Relaxed structures from a DFT study of interstitial Cl in LiTaO3 (R3c)

They can include metastable forms and reference structures, such as a clean host or a free molecule. Learned potentials proposed many of the starting structures, and made any amorphous part.

A periodic cell (ClLi38O114Ta38, charge +2, atomic moments summing to 0.9 μB), relaxed in r2SCAN:
191
Lattice="7.706 10.3812 4.6005 12.8434 -1.483 -4.6005 -5.1374 11.8642 -4.6005" pbc="T T T"
Li 7.707 10.378 -9.161
O 8.345 8.959 -7.521
O 6.14 10.54 -7.514
O 8.616 11.673 -7.525
Li 5.118 8.896 -6.87
Li 10.26 8.914 -6.884
Li 7.668 13.328 -6.898
Ta 10.222 5.95 -6.223
Ta 2.563 10.378 -6.175
Ta 7.704 10.396 -6.173
Ta 10.209 14.727 -6.102
O 12.102 2.947 -5.27
O 11.92 5.732 -5.277
O 9.273 4.617 -5.227
O 6.783 5.723 -5.231
O 4.501 7.467 -5.214
O 9.633 7.473 -5.223
O 1.557 9.068 -5.21
O 6.711 9.066 -5.212
O 11.855 9.066 -5.221
O -0.918 10.194 -5.212
O 4.213 10.164 -5.221
O 9.356 10.184 -5.229
O 1.93 11.923 -5.221
O 7.039 11.93 -5.222
O 12.183 11.933 -5.228
O 9.264 13.414 -5.199
O 4.154 13.514 -5.213
O 11.891 14.641 -5.227
O 6.842 14.704 -5.242
O 11.87 17.953 -5.171
O 9.499 16.248 -5.128
Li 10.188 2.925 -4.568
Li 2.572 7.43 -4.577
Li 7.702 7.415 -4.62
Li 12.849 7.398 -4.568
Li 5.117 11.849 -4.57
Li 0.004 11.886 -4.58
Li 12.85 16.307 -4.574
Li 10.279 11.83 -4.519
Ta 12.765 4.348 -4.151
Li 7.701 16.29 -4.12
Ta 10.27 -0.013 -3.873
Ta 7.701 4.469 -3.893
Ta -0.007 8.937 -3.87
Ta 5.158 8.907 -3.882
Ta 10.329 8.917 -3.914
Ta 2.566 13.349 -3.878
Ta -2.589 13.351 -3.893
Ta 12.833 13.354 -3.868
Ta 10.263 17.786 -3.902
Ta 15.392 17.827 -3.891
Ta 7.664 13.341 -3.849
O 13.318 5.974 -2.971
O 8.626 -0.212 -2.917
O 5.793 1.546 -2.914
O 10.921 1.528 -2.922
O 3.583 3.129 -2.904
O 8.736 3.153 -2.925
O 13.832 3.23 -2.896
O 11.259 4.231 -2.92
O 6.069 4.261 -2.914
Cl 15.405 5.6 -2.902
O 3.214 5.983 -2.926
O 8.375 6.008 -2.949
O 1.016 7.606 -2.919
O 6.161 7.583 -2.917
O 11.266 7.593 -2.906
O -1.653 8.715 -2.916
O 3.501 8.686 -2.91
O 8.637 8.741 -2.936
O 13.78 8.672 -2.904
O 5.779 10.446 -2.928
O 0.649 10.458 -2.914
O 10.921 10.452 -2.94
O 16.036 10.487 -2.943
O 3.566 12.031 -2.928
O 8.682 12.042 -2.901
O 13.826 12.039 -2.913
O -1.576 12.05 -2.916
O 0.909 13.164 -2.925
O 6.02 13.165 -2.923
O 11.178 13.152 -2.925
O 16.315 13.162 -2.908
O -1.968 14.933 -2.939
O 3.204 14.894 -2.932
O 8.315 14.862 -2.876
O 13.479 14.89 -2.931
O 0.989 16.483 -2.927
O 6.145 16.493 -2.887
O 11.27 16.474 -2.917
O 16.41 16.478 -2.937
O 3.501 17.593 -2.939
O 8.631 17.566 -2.881
O 13.768 17.596 -2.916
O 10.884 19.307 -2.912
Li 0.008 5.952 -2.503
Li 5.135 5.954 -2.38
Li 7.713 1.487 -2.267
Li 10.299 5.918 -2.299
Li 2.577 10.395 -2.289
Li 7.696 10.427 -2.27
Li 12.842 10.405 -2.258
Li 10.258 14.835 -2.263
Li 15.386 14.839 -2.274
Li -0.016 14.861 -2.276
Li 7.726 19.28 -2.303
Li 5.12 14.856 -2.25
Ta 7.81 7.491 -1.667
Ta 5.158 2.975 -1.573
Ta 10.271 2.957 -1.59
Li 12.85 4.477 -1.591
Ta 2.584 7.436 -1.607
Ta 17.966 7.407 -1.557
Ta -0.006 11.906 -1.597
Ta 5.127 11.875 -1.574
Ta 10.277 11.872 -1.569
Ta 15.404 11.87 -1.57
Ta 2.568 16.319 -1.571
Ta 12.823 16.319 -1.586
Ta 5.145 20.762 -1.58
Ta 12.841 7.465 -1.548
Ta 7.706 16.327 -1.498
O 1.551 6.038 -0.702
O 4.107 10.555 -0.657
O 1.93 0.062 -0.623
O 4.135 1.676 -0.605
O 1.627 2.77 -0.628
O 6.809 2.767 -0.632
O 4.519 4.515 -0.61
O 9.665 4.504 -0.633
O 11.908 6.021 -0.626
O 6.819 6.069 -0.649
O 4.244 7.181 -0.642
O 9.4 7.22 -0.647
O 14.453 7.222 -0.574
O 1.94 8.938 -0.6
O 7.064 8.928 -0.621
O 17.336 8.936 -0.596
O 12.166 8.957 -0.607
O 9.277 10.539 -0.637
O 14.392 10.54 -0.63
O 19.544 10.523 -0.629
O 6.777 11.646 -0.627
O 17.046 11.641 -0.618
O 1.639 11.698 -0.625
O 11.922 11.667 -0.615
O 4.478 13.405 -0.621
O 9.632 13.403 -0.615
O 14.769 13.404 -0.606
O 1.546 15.011 -0.624
O 6.697 14.987 -0.59
O 11.837 14.992 -0.614
O 4.21 16.102 -0.622
O 9.355 16.121 -0.582
O 7.044 17.849 -0.575
O 1.93 17.861 -0.637
O 4.14 19.45 -0.622
O 1.666 20.567 -0.629
Li 2.599 4.397 -0.037
Li 7.807 4.388 0.032
Li 5.111 8.942 0.048
Li 7.704 13.345 -0.004
Li 2.558 13.386 0.039
Li 12.846 13.359 0.032
Li 5.123 17.799 0.022
Li 10.276 8.919 0.059
Li 15.402 8.902 0.052
Ta 5.369 5.961 0.561
Ta 10.287 5.936 0.722
Ta 7.699 10.341 0.701
Ta 2.554 10.446 0.693
Ta 12.848 10.404 0.737
Ta 5.118 14.821 0.737
Ta 10.283 14.819 0.735
O 3.539 5.752 1.703
O 5.771 7.469 1.66
O 10.939 7.469 1.673
O 8.735 9.051 1.663
O 13.843 9.069 1.681
O 3.702 9.263 1.656
O 6.117 10.184 1.718
O 11.204 10.189 1.69
O 8.381 11.904 1.654
O 6.126 13.477 1.663
O 8.618 14.616 1.675
O 5.774 16.365 1.667
Li 5.108 11.844 2.331
Li 10.304 11.861 2.329
Li 7.723 7.428 2.355
Ta 7.714 13.248 2.946

A periodic cell (ClLi38O114Ta38, charge +4, atomic moments summing to 0.9 μB), relaxed in r2SCAN:
191
Lattice="7.706 10.3812 4.6005 12.8434 -1.483 -4.6005 -5.1374 11.8642 -4.6005" pbc="T T T"
O 8.417 8.863 -7.545
O 6.139 10.555 -7.52
O 8.611 11.645 -7.502
Li 7.767 13.375 -7.014
Li 10.358 8.84 -6.873
Li 5.095 8.884 -6.891
Ta 2.458 10.375 -6.468
Ta 7.789 10.18 -6.402
Ta 10.277 5.931 -6.185
Ta 10.255 14.816 -6.211
O 11.949 5.74 -5.265
O 4.106 10.024 -5.264
O 6.738 12.042 -5.276
O 9.178 13.48 -5.274
O 12.214 3.033 -5.234
O 9.296 4.607 -5.213
O 6.803 5.71 -5.216
O 4.508 7.453 -5.214
O 9.621 7.471 -5.245
O 11.804 9.044 -5.242
O 1.599 9.138 -5.216
O 6.68 9.112 -5.229
O -0.923 10.174 -5.237
O 9.285 10.207 -5.217
O 2.018 11.858 -5.199
O 12.177 11.893 -5.209
O 4.434 13.31 -5.239
O 11.888 14.59 -5.238
O 6.801 14.676 -5.21
O 9.613 16.346 -5.227
O 11.836 17.94 -5.236
Cl 5.221 11.988 -4.904
Li 10.296 2.951 -4.756
Li 2.572 7.427 -4.633
Li 7.738 7.38 -4.552
Li 12.839 7.438 -4.567
Li -0.055 11.833 -4.616
Li 10.229 11.867 -4.595
Li 12.785 16.272 -4.594
Li 7.696 16.416 -4.563
Ta 12.976 4.506 -3.999
Ta 15.376 17.65 -3.984
Ta 10.306 0.027 -3.941
Ta 7.73 4.452 -3.872
Ta 5.204 8.847 -3.872
Ta 0.002 8.921 -3.87
Ta 10.231 8.909 -3.879
Li 2.598 10.359 -3.904
Ta -2.563 13.321 -3.9
Ta 12.833 13.345 -3.875
Ta 10.26 17.75 -3.919
Ta 2.422 13.314 -3.835
Ta 7.768 13.527 -3.811
O 10.955 1.569 -2.959
O 13.841 3.148 -2.956
O 11.24 4.377 -2.961
O 13.5 6.012 -2.959
O 8.678 12.059 -2.967
O 3.235 14.819 -2.956
O 10.924 19.342 -3.003
O 8.642 -0.162 -2.924
O 5.767 1.507 -2.941
O 3.6 3.137 -2.915
O 8.749 3.118 -2.885
O 6.097 4.217 -2.903
O 3.244 6.01 -2.937
O 8.362 5.983 -2.924
O 6.126 7.52 -2.915
O 1.026 7.601 -2.937
O 11.266 7.605 -2.94
O -1.626 8.711 -2.916
O 8.593 8.678 -2.931
O 13.751 8.71 -2.907
O 3.474 8.795 -2.931
O 5.786 10.401 -2.914
O 10.881 10.447 -2.947
O 16.067 10.437 -2.902
O 0.747 10.459 -2.942
O -1.555 11.995 -2.937
O 3.472 11.957 -2.911
O 13.841 12.029 -2.917
O 16.334 13.141 -2.922
O 0.849 13.196 -2.903
O 6.123 13.214 -2.859
O 11.181 13.157 -2.931
O -1.96 14.852 -2.917
O 8.467 14.946 -2.88
O 13.487 14.882 -2.939
O 1.005 16.44 -2.941
O 6.186 16.475 -2.931
O 11.294 16.492 -2.925
O 16.428 16.452 -2.942
O 3.486 17.549 -2.939
O 8.634 17.617 -2.915
O 13.786 17.595 -2.917
Li 7.661 1.526 -2.399
Li -0.005 5.957 -2.362
Li 15.423 5.936 -2.281
Li 10.263 6.071 -2.281
Li 7.704 10.383 -2.272
Li 12.811 10.387 -2.328
Li 15.416 14.809 -2.265
Li 7.631 19.261 -2.285
Li 5.15 5.885 -2.247
Li -0.059 14.87 -2.219
Li 5.161 14.856 -2.249
Li 10.358 14.858 -2.206
Ta 10.446 3.174 -1.781
Li 2.555 10.426 -1.829
Ta 5.143 2.946 -1.602
Ta 0.023 2.995 -1.608
Ta 7.703 7.404 -1.555
Ta 12.824 7.418 -1.59
Ta 17.999 7.395 -1.574
Ta 2.625 7.473 -1.624
Ta 5.136 11.874 -1.588
Ta 10.218 11.89 -1.618
Ta 15.392 11.873 -1.579
Ta 2.578 16.234 -1.633
Ta 12.873 16.313 -1.585
Ta 5.127 20.746 -1.593
Ta -0.038 11.848 -1.542
Ta 7.716 16.363 -1.537
O 6.869 2.664 -0.681
O 1.619 6.104 -0.656
O 11.813 6.09 -0.651
O 12.166 8.955 -0.651
O 9.242 10.555 -0.657
O 11.895 11.678 -0.651
O 4.214 16.091 -0.654
O 1.917 0.03 -0.619
O 4.143 1.632 -0.612
O 1.65 2.738 -0.622
O 9.631 4.44 -0.616
O 4.53 4.467 -0.623
O 6.706 6.072 -0.615
O 4.23 7.206 -0.629
O 9.353 7.183 -0.626
O 14.472 7.191 -0.644
O 7.055 8.933 -0.62
O 17.361 8.942 -0.617
O 1.955 8.957 -0.607
O 14.398 10.542 -0.626
O 4.12 10.579 -0.595
O 19.55 10.558 -0.639
O 1.615 11.649 -0.589
O 6.758 11.649 -0.624
O 17.058 11.655 -0.629
O 4.493 13.402 -0.637
O 9.632 13.415 -0.624
O 14.781 13.398 -0.606
O 1.55 14.968 -0.64
O 6.722 15.022 -0.619
O 11.844 14.996 -0.635
O 9.367 16.139 -0.595
O 1.898 17.788 -0.641
O 7.075 17.888 -0.613
O 4.126 19.412 -0.646
O 1.663 20.54 -0.612
Li 15.415 8.877 -0.217
Li 2.616 4.413 -0.003
Li 7.717 4.418 -0.027
Li 5.14 8.916 0.041
Li 10.241 8.889 0.012
Li 2.567 13.336 0.049
Li 7.699 13.354 0.023
Li 12.853 13.376 0.007
Li 5.146 17.78 0.029
Ta 12.752 10.435 0.633
Ta 5.146 5.921 0.721
Ta 10.273 5.908 0.723
Ta 7.702 10.384 0.714
Ta 5.128 14.833 0.714
Ta 10.299 14.853 0.719
Ta 2.571 10.382 0.79
O 13.761 9.029 1.617
O 3.486 5.695 1.673
O 5.783 7.444 1.686
O 10.899 7.445 1.673
O 3.572 9.054 1.708
O 8.711 9.059 1.663
O 6.063 10.159 1.683
O 11.171 10.174 1.664
O 8.345 11.917 1.668
O 6.153 13.525 1.669
O 8.654 14.638 1.686
O 5.775 16.378 1.654
Li 7.722 7.404 2.24
Li 5.156 11.868 2.281
Li 10.256 11.869 2.31
Li 7.694 10.384 4.422

A periodic cell (ClLi38O114Ta38, charge -1), relaxed in r2SCAN:
191
Lattice="7.706 10.3812 4.6005 12.8434 -1.483 -4.6005 -5.1374 11.8642 -4.6005" pbc="T T T"
O 8.351 8.934 -7.502
O 6.089 10.516 -7.457
O 8.681 11.637 -7.475
Li 10.271 8.909 -6.872
Li 5.115 8.884 -6.844
Ta 10.272 5.946 -6.201
Ta 2.567 10.398 -6.178
Ta 7.693 10.382 -6.192
Ta 10.261 14.818 -6.184
O 12.206 3.029 -5.254
O 9.282 4.605 -5.242
O 6.801 5.74 -5.247
O 11.913 5.73 -5.236
O 4.499 7.482 -5.238
O 9.623 7.469 -5.241
O 11.831 9.048 -5.237
O 1.564 9.056 -5.226
O 6.714 9.056 -5.197
O -0.917 10.17 -5.225
O 4.21 10.181 -5.21
O 9.344 10.176 -5.218
O 1.921 11.918 -5.214
O 7.043 11.911 -5.223
O 12.2 11.913 -5.242
O 4.132 13.526 -5.163
O 9.289 13.505 -5.198
O 11.921 14.628 -5.236
O 6.764 14.676 -5.178
O 9.613 16.353 -5.234
O 11.806 17.941 -5.229
O 11.98 0.495 -4.679
Li 10.293 2.954 -4.567
Li 2.585 7.434 -4.564
Li 7.713 7.422 -4.568
Li 12.828 7.401 -4.567
Li 5.131 11.872 -4.584
Li 10.281 11.864 -4.578
Li 7.703 16.33 -4.562
Li 12.836 16.31 -4.574
Li 0.01 11.864 -4.539
Ta 10.278 -0.019 -3.86
Ta 12.818 4.414 -3.914
Ta 7.728 4.45 -3.901
Ta 0.007 8.894 -3.882
Ta 5.145 8.9 -3.88
Ta 10.261 8.899 -3.897
Ta 12.851 13.344 -3.891
Ta -2.565 13.35 -3.87
Ta 2.57 13.362 -3.866
Ta 7.7 13.354 -3.927
Ta 10.281 17.796 -3.891
Ta 15.396 17.826 -3.884
O 3.228 6.019 -2.955
O 8.615 8.673 -2.952
O 11.207 13.108 -2.973
O 8.59 -0.207 -2.915
O 5.764 1.526 -2.934
O 8.687 3.149 -2.904
O 13.824 3.102 -2.936
O 3.664 3.215 -2.936
O 11.184 4.23 -2.92
O 0.971 4.307 -2.868
O 6.097 4.279 -2.911
O 8.369 5.99 -2.944
O 13.457 5.97 -2.938
O 0.996 7.572 -2.914
O 6.126 7.563 -2.92
O 11.256 7.57 -2.933
O -1.651 8.708 -2.931
O 3.497 8.702 -2.912
O 13.718 8.706 -2.942
O 0.655 10.426 -2.929
O 5.79 10.417 -2.89
O 10.921 10.438 -2.949
O 16.068 10.409 -2.932
O -1.552 12.006 -2.941
O 3.567 12.021 -2.914
O 8.697 12.037 -2.947
O 13.862 12.026 -2.929
O 0.92 13.142 -2.917
O 6.071 13.124 -2.901
O 16.346 13.139 -2.922
O -1.912 14.87 -2.913
O 3.23 14.872 -2.9
O 8.327 14.884 -2.926
O 13.487 14.886 -2.937
O 1.001 16.413 -2.944
O 6.124 16.483 -2.928
O 11.266 16.47 -2.926
O 16.401 16.489 -2.937
O 3.465 17.594 -2.924
O 8.608 17.597 -2.945
O 13.746 17.611 -2.947
O 10.918 19.324 -2.93
O 10.766 1.532 -2.786
O 16.266 7.525 -2.846
Li 12.749 1.422 -2.738
Li 7.715 1.478 -2.271
Li 5.13 5.942 -2.276
Li 10.28 5.929 -2.276
Li 15.349 5.878 -2.264
Li 7.743 10.357 -2.251
Li 12.833 10.386 -2.297
Li -0.007 14.809 -2.256
Li 5.156 14.839 -2.271
Li 10.276 14.786 -2.3
Li 15.406 14.843 -2.286
Li 7.714 19.29 -2.278
Li -0.021 5.898 -2.25
Li 2.57 10.378 -2.244
Li 3.072 1.292 -2.015
Ta -0.012 2.864 -1.583
Ta 5.192 3.006 -1.589
Ta 2.567 7.408 -1.582
Ta 7.712 7.391 -1.593
Ta 12.829 7.397 -1.601
Ta 17.955 7.37 -1.64
Ta 10.247 11.845 -1.611
Ta -0.003 11.856 -1.582
Ta 5.114 11.869 -1.59
Ta 15.445 11.863 -1.593
Ta 2.554 16.317 -1.58
Ta 7.722 16.342 -1.603
Ta 12.85 16.318 -1.586
Ta 5.155 20.724 -1.599
Ta 10.267 2.975 -1.549
O 9.195 10.498 -0.754
O 9.691 13.528 -0.815
O 1.99 0.058 -0.662
O 7.062 8.93 -0.662
O 17.452 8.975 -0.661
O 6.683 15.015 -0.661
O 1.635 20.548 -0.673
O 4.208 1.668 -0.594
O 1.66 2.751 -0.596
O 6.827 2.779 -0.623
O 4.479 4.492 -0.633
O 9.576 4.532 -0.619
O 1.58 6.099 -0.61
O 6.697 6.087 -0.619
O 11.815 6.088 -0.636
O 4.216 7.201 -0.613
O 9.349 7.229 -0.621
O 14.465 7.204 -0.621
O 1.914 8.943 -0.63
O 12.192 8.94 -0.643
O 4.084 10.548 -0.647
O 14.427 10.525 -0.646
O 11.893 11.64 -0.624
O 17.069 11.649 -0.612
O 1.629 11.656 -0.612
O 4.49 13.399 -0.615
O 14.774 13.385 -0.625
O 1.571 14.975 -0.628
O 11.877 15.019 -0.616
O 4.208 16.127 -0.627
O 9.348 16.155 -0.614
O 1.915 17.833 -0.613
O 7.052 17.857 -0.632
O 4.118 19.437 -0.635
O 6.739 11.67 -0.539
Li 7.701 13.408 -0.307
Li 5.124 8.9 -0.208
Li 2.552 4.439 0.003
Li 10.239 8.932 -0.013
Li 15.431 8.886 0.031
Li 2.562 13.33 0.035
Li 12.819 13.347 0.029
Li 5.127 17.805 0.031
Li 7.701 4.464 0.052
Ta 5.124 5.894 0.729
Ta 10.252 5.92 0.709
Ta 2.543 10.352 0.734
Ta 12.876 10.363 0.675
Ta 5.143 14.858 0.7
Ta 10.267 14.857 0.716
Ta 7.57 10.323 0.762
Cl 9.142 12.076 1.299
O 5.789 9.805 1.358
O 5.773 16.401 1.645
O 3.459 5.7 1.659
O 10.916 7.441 1.684
O 13.863 9.045 1.661
O 8.698 9.064 1.657
O 11.258 10.089 1.669
O 6.19 13.602 1.675
O 5.776 7.303 1.795
Li 5.2 11.745 2.135
Li 7.702 7.392 2.364
O 7.119 11.355 2.455
Li 7.655 10.472 4.157

A periodic cell (ClLi16O48Ta16, charge +1), relaxed in r2SCAN:
81
Lattice="5.1374 -8.8982 0 -5.1374 -8.8982 0 -5.1374 -2.9661 -9.201" pbc="T T T"
Li -0.028 -11.87 -9.152
Li -7.676 -7.404 -9.197
Li -5.143 -11.844 -9.139
Ta -5.176 -14.842 -8.528
Ta -7.719 -10.428 -8.494
Ta -5.126 -5.957 -8.489
Ta -2.56 -10.427 -8.449
O -1.636 -15.17 -7.617
O -4.22 -19.509 -7.512
O -4.547 -13.337 -7.468
O -1.566 -11.781 -7.506
O -6.699 -11.694 -7.496
O -4.202 -10.629 -7.472
O -7.034 -8.882 -7.496
O -1.937 -8.885 -7.516
O -4.138 -7.309 -7.53
O -4.493 -4.448 -7.473
O -4.189 -16.105 -7.398
O -6.745 -15.043 -7.404
Li -2.605 -13.446 -7.251
Li -5.118 -8.957 -6.857
Li -0.032 -8.939 -6.905
Li -2.561 -4.434 -6.833
Ta -2.541 -16.459 -6.246
Ta 0.031 -11.935 -6.174
Ta -2.655 -7.483 -6.18
Ta -5.128 -11.858 -6.142
Li -5.509 -14.873 -5.785
O -2.828 -14.493 -5.614
O -3.609 -17.839 -5.291
O -6.159 -13.204 -5.233
O -0.75 -10.398 -5.233
O -5.809 -10.34 -5.184
O -3.643 -8.784 -5.207
O -0.996 -7.74 -5.233
O -6.106 -7.634 -5.162
O -3.212 -5.936 -5.176
O -3.454 -3.198 -5.219
O -3.549 -12.046 -5.071
O -0.864 -13.11 -5.021
Li -2.566 -1.555 -4.604
Li -0.019 -14.85 -4.498
Li -2.646 -10.369 -4.546
Cl -3.82 -15.382 -4.359
Ta -0.068 -9.099 -3.981
Ta -2.548 -4.487 -3.861
Ta -2.52 -13.263 -3.808
Ta -5.177 -8.915 -3.839
O -1.68 -18.001 -2.873
O -1.525 -14.639 -2.877
O 0.965 -13.579 -2.864
O -1.863 -11.781 -2.861
O 0.977 -10.281 -2.898
O -4.144 -10.22 -2.876
O -1.66 -9.13 -2.903
O 0.622 -7.467 -2.919
O -4.491 -7.387 -2.885
O -1.54 -5.775 -2.879
O -1.917 -2.932 -2.909
O -4.099 -13.443 -2.655
Li 0.032 -11.917 -2.277
Li -2.515 -7.415 -2.316
Li -0.004 -2.949 -2.26
Li 2.609 -7.448 -2.097
Ta 0.017 -14.858 -1.558
Ta -2.586 -10.37 -1.55
Ta 2.564 -10.417 -1.582
Ta -0.014 -5.892 -1.554
O -1.007 -16.179 -0.597
O -0.665 -13.315 -0.587
O -3.551 -11.708 -0.578
O 1.56 -11.725 -0.579
O -0.942 -10.566 -0.564
O 1.925 -8.904 -0.585
O -3.246 -8.849 -0.593
O -1.015 -7.264 -0.612
O 1.628 -6.235 -0.594
O -3.499 -6.113 -0.553
O -0.666 -4.412 -0.599
O -0.932 -1.715 -0.593
Li 2.531 -4.531 -0.058

A periodic cell (ClLi16O48Ta16, charge +1), relaxed in r2SCAN:
81
Lattice="5.1374 -8.8982 0 -5.1374 -8.8982 0 -5.1374 -2.9661 -9.201" pbc="T T T"
Li -2.579 -7.441 -9.192
Li -2.644 -16.307 -9.149
Li -5.169 -11.85 -9.129
Ta -5.254 -6.107 -8.597
Ta -5.124 -14.821 -8.467
Ta -2.501 -10.411 -8.474
Ta -7.699 -10.295 -8.411
Cl -3.915 -4.052 -8.141
O -1.763 -15.118 -7.615
O -4.093 -7.284 -7.598
O -4.147 -16.162 -7.49
O -6.766 -15.039 -7.499
O -4.485 -13.302 -7.485
O -1.526 -11.718 -7.462
O -6.648 -11.638 -7.497
O -4.152 -10.592 -7.487
O -1.882 -8.866 -7.52
O -6.979 -8.828 -7.464
O -4.144 -19.312 -7.345
Li -2.533 -13.365 -6.925
Li -5.069 -8.909 -6.898
Li -0.007 -8.825 -6.854
O -4.881 -4.866 -6.919
Li -7.347 -13.379 -6.652
Ta -2.582 -16.312 -6.171
Ta -5.091 -11.812 -6.166
Ta -2.55 -7.427 -6.212
Ta -0.033 -11.776 -6.109
O -3.559 -17.617 -5.176
O -3.201 -14.752 -5.217
O -6.12 -13.159 -5.209
O -5.79 -10.299 -5.204
O -3.589 -8.728 -5.249
O -0.91 -7.645 -5.211
O -6.052 -7.538 -5.193
O -3.131 -5.908 -5.2
O -3.496 -3.197 -5.21
O -1.042 -13.057 -5.054
O -3.511 -12.031 -5.133
O -0.701 -10.319 -5.139
Li -5.088 -5.81 -4.785
Li -2.603 -10.354 -4.567
Li -0.016 -5.906 -4.586
Li -2.579 -1.502 -4.599
Ta -2.582 -13.384 -3.863
Ta -0.013 -8.876 -3.86
Ta -5.14 -8.845 -3.927
Ta -2.543 -4.458 -3.859
O -1.577 -14.673 -2.867
O -4.239 -13.561 -2.887
O 0.941 -13.571 -2.905
O -1.891 -11.824 -2.894
O 1.009 -10.226 -2.925
O -4.125 -10.148 -2.898
O -1.635 -9.086 -2.865
O 0.683 -7.375 -2.893
O -1.542 -5.792 -2.924
O -1.913 -2.916 -2.919
O -1.589 -17.991 -2.842
O -4.474 -7.41 -2.834
Li -5.103 -11.841 -2.38
Li 0.036 -11.882 -2.301
Li -2.545 -7.391 -2.257
Li 2.607 -7.414 -2.224
Ta 0.009 -14.801 -1.583
Ta -2.526 -10.5 -1.648
Ta 2.53 -10.398 -1.594
Ta 0.028 -5.997 -1.588
Li -5.172 -8.9 -1.019
O -3.623 -11.819 -0.783
O -0.994 -16.169 -0.636
O -0.64 -13.304 -0.597
O 1.534 -11.718 -0.627
O -0.943 -10.594 -0.572
O 1.938 -8.873 -0.589
O -1.019 -7.264 -0.614
O 1.646 -6.168 -0.589
O -3.491 -6.146 -0.577
O -0.738 -4.492 -0.592
O -0.949 -1.745 -0.623
O -3.205 -8.913 -0.545

A periodic cell (ClLi16O48Ta16, charge +5), relaxed in r2SCAN:
81
Lattice="5.1374 -8.8982 0 -5.1374 -8.8982 0 -5.1374 -2.9661 -9.201" pbc="T T T"
Li -5.076 -20.679 -9.114
Li -5.234 -11.859 -9.103
Li -7.664 -7.499 -9.107
Ta -7.704 -10.384 -8.616
Ta -5.173 -14.887 -8.413
Ta -2.595 -10.327 -8.41
Ta -5.081 -5.938 -8.399
O -4.137 -19.547 -7.457
O -1.624 -15.055 -7.468
O -6.848 -14.992 -7.477
O -4.522 -13.316 -7.467
O -1.564 -11.672 -7.458
O -6.691 -11.612 -7.461
O -7.146 -8.89 -7.457
O -1.843 -8.829 -7.466
O -4.152 -7.339 -7.47
O -4.176 -16.151 -7.415
O -4.188 -10.555 -7.409
O -4.466 -4.443 -7.404
Li -7.676 -13.248 -7.053
Li -5.046 -17.871 -7.024
Li -5.239 -8.935 -7.02
Li -2.572 -13.352 -6.766
Ta -2.571 -7.426 -6.321
Ta -2.537 -16.277 -6.155
Ta -5.118 -11.919 -6.162
Ta -0.057 -11.853 -6.161
Li -7.694 -10.362 -6.09
O -3.201 -14.778 -5.179
O -6.206 -13.161 -5.174
O -1.005 -13.178 -5.17
O -3.499 -12.082 -5.169
O -0.59 -10.291 -5.175
O -3.436 -8.797 -5.179
O -6.056 -7.689 -5.166
O -0.951 -7.464 -5.175
O -3.34 -5.98 -5.19
O -3.54 -17.667 -5.133
O -5.834 -10.353 -5.126
O -3.486 -3.104 -5.091
Li -0.142 -14.869 -4.531
Li -5.091 -14.686 -4.532
Li -2.471 -10.485 -4.531
Ta -4.896 -8.907 -4.005
Ta -0.132 -8.68 -4.008
Ta -2.692 -4.68 -4.01
Ta -2.565 -13.35 -3.863
Cl 2.552 -10.41 -3.797
O 1.212 -10.277 -2.951
O -2.003 -2.716 -2.956
O -1.8 -18.187 -2.94
O -1.571 -14.668 -2.876
O -4.211 -13.558 -2.882
O 0.915 -13.569 -2.874
O -1.925 -11.82 -2.88
O -4.127 -10.228 -2.871
O -1.586 -9.127 -2.882
O -4.551 -7.42 -2.877
O 0.649 -7.36 -2.874
O -1.581 -5.714 -2.879
Li -2.573 -7.426 -2.266
Li -0.069 -11.995 -2.227
Li -4.979 -11.876 -2.211
Li 2.507 -7.304 -2.247
Ta -0.044 -14.862 -1.562
Ta -2.521 -10.413 -1.56
Ta -0.001 -5.878 -1.559
Ta 2.575 -10.373 -1.105
O -1.062 -16.186 -0.599
O -0.634 -13.31 -0.563
O -3.568 -11.686 -0.552
O -0.872 -10.62 -0.592
O -3.198 -8.863 -0.623
O -0.994 -7.236 -0.617
O -3.514 -6.14 -0.608
O -0.639 -4.33 -0.609
O 1.617 -11.796 -0.48
O 1.812 -8.848 -0.467
O 1.628 -6.139 -0.547
O -0.861 -1.59 -0.461
Li -2.568 -13.341 -0.181
